Computed properties of Hf3TaS2Te6 (P2/m)

This crystal was built from Hf3TaS2Se6 (P2/m; itself made from HfSe2 by substitution) by replacing Se by Te.

The geometry is from r2SCAN+D3(BJ) (our DFT code, 500 eV cutoff) under symmetry constraints. Values from the hybrid HSE06+D3(BJ) (our DFT code) and rVV10 (our DFT code) follow a separate relaxation.

Computing times, on virtual CPUs of a shared AMD EPYC server
Method | k-points | One run
r2SCAN+D3(BJ) (our DFT code) | 4×9×4 | 1.8 min on 2 CPUs
rVV10 (our DFT code) | 4×9×4 | 76 s on 2 CPUs
OFR2 (VASP) | 4×9×4 | not given
HISS+SOC (our DFT code) | 4×9×4 | 8.7 min on 16 CPUs
HSE06+D3(BJ) (our DFT code) | 4×9×4 | 73 s on 12 CPUs
One run is the wall time to compute the 12-atom cell from scratch, at fixed geometry with those k-points, plus any analysis of its bands, orbitals and charges, which differs between methods.

The formation energy's elemental references include the S8 molecule. HSE06+D3(BJ) (our DFT code): In tests on layered crystals, this functional made a layer's own lattice about 1% too small, and put the layers about 3% too close. HSE06+D3(BJ) tends to make a metal's bands too wide and its moments too large, so a GGA is often nearer to measurement. The density of states is a broadened average over interpolated bands, and can be 20% or more from the value at the Fermi level itself.

The crystal is monoclinic (P2/m). Its primitive cell in POSCAR format:
Hf3TaS2Te6
1.0
9.49 0 0.1574
0 3.7856 0
-0.0118 0 9.3413
S Te Hf Ta
2 6 3 1
Direct
0.0177 0 0.6857
0.9823 0 0.3143
0.2999 0.5 0.4749
0.4542 0 0.7861
0.2023 0.5 0.0281
0.7977 0.5 0.9719
0.5458 0 0.2139
0.7001 0.5 0.5251
0.7588 0 0.7466
0.2412 0 0.2534
0 0.5 0.5
0.5 0.5 0

Property | r2SCAN+D3(BJ) | HSE06+D3(BJ) | rVV10
Formation energy (eV/atom) | −1.024 | −1.022 | −0.830
Volume per atom (Å³) | 27.97 | 25.47 | 28.59
Bulk modulus (GPa) | 28 | n/a | 30
Density of states within 0.4 eV of E_F (states/eV per atom) | 0.37 | 0.30 | 0.42
Shear modulus (GPa) | 21 | n/a | 20

It has no band gap in r2SCAN+D3(BJ), and the states at the Fermi level are mainly Hf d, Ta d and Te p. It has none in HISS+SOC or HSE06+D3(BJ) either.

At 0 K, rVV10 finds no imaginary vibration at the zone centre.